Computed properties of CsSbH (C2/m)

This crystal was modelled from CsAsH (C2/m) by replacing As by Sb.

Structure relaxed by r2SCAN in the program VASP. Relaxed separately: the hybrid HSE06 (VASP), PBEsol (VASP) and the machine-learned potential PET-MAD-S 1.6.

Computing times, on virtual CPUs of a shared AMD EPYC server
Method | k-points | One run
r2SCAN (VASP) | 5×5×5 | not given
PBEsol (VASP) | 5×5×5 | not given
SCAN (VASP) | 5×5×5 | not given
TASK (GPAW) | 5×5×5 | 5.8 min on 2 CPUs
r2SCAN50 (VASP) | 3×3×3 | not given
HSE06 (VASP) | 3×3×3 | not given
PET-MAD-S 1.6 | n/a | under 1 s on 1 CPU
One run is the wall time to compute the 6-atom cell from scratch, at fixed geometry with those k-points, plus any analysis of its bands, orbitals and charges, which differs between methods. Semilocal runs correct the energies, forces and stresses of HSE06 (VASP) for a coarse k-mesh, and a single run's time leaves them out.

Spin-orbit coupling is left out of the properties listed below, though the crystal holds Sb. The HSE06 k-mesh is coarse, which can put its gap about 0.05 eV off.

Property | r2SCAN | HSE06 | PBEsol | PET-MAD-S 1.6
Band gap (eV) | 0.67 | 0.97 | 0.28 | n/a
Formation energy (eV/atom) | −0.340 | −0.280 | −0.243 | −0.337
Volume per atom (Å³) | 35.45 | 36.00 | 32.37 | 35.54
Bulk modulus (GPa) | 9 | n/a | 10 | 10
Harmonic-mean electron mass (m_e) | 0.519 | 0.459 | n/a | n/a
Harmonic-mean hole mass (m_e) | 0.48 | 0.46 | n/a | n/a

In r2SCAN the gap is indirect; the valence edge is mainly Sb p; the conduction edge is mainly Sb p and Sb s. r2SCAN50 typically makes a semiconductor's gap 2.2 eV too wide. The hybrid r2SCAN50 in the program VASP disagrees on the band gap, giving 2.95 eV. TASK in the program GPAW disagrees on the band gap, giving 1.61 eV.

At 0 K, PBEsol finds no imaginary vibration at the zone centre.

{"space_group": "C2/m (No. 12)", "abc_angstrom": [13.263, 6.002, 5.345], "angles": [90, 91.03, 90], "sites": [["H", "4i", 0.3316, 0, 0.0478], ["Sb", "4i", 0.5788, 0, 0.1884], ["Cs", "4i", 0.1284, 0, 0.7229]]}

Cs has 3 H at 3.18 to 3.28 Å.